Relaxed structures: Co2PdNi4

In Co2PdNi4, every Ni atom was replaced by Mn, Fe or Pt. Each began in the structure of Co2PdNi4, and the atoms and the lattice relaxed within its symmetry.

Co2PdPt4 (I4mm), held on the lattice of Co2PdNi4, spin-polarized, relaxed in PBEsol:
{"group": "I4mm", "cell": {"a": 2.51, "c": 24.608}, "sites": [["Co", "2a", 0, 0, 0.1474], ["Co", "2a", 0, 0, 0.2827], ["Pd", "2a", 0, 0, 0.8473], ["Pt", "2a", 0, 0, 0.0024], ["Pt", "2a", 0, 0, 0.4239], ["Pt", "2a", 0, 0, 0.5811], ["Pt", "2a", 0, 0, 0.7153]]}
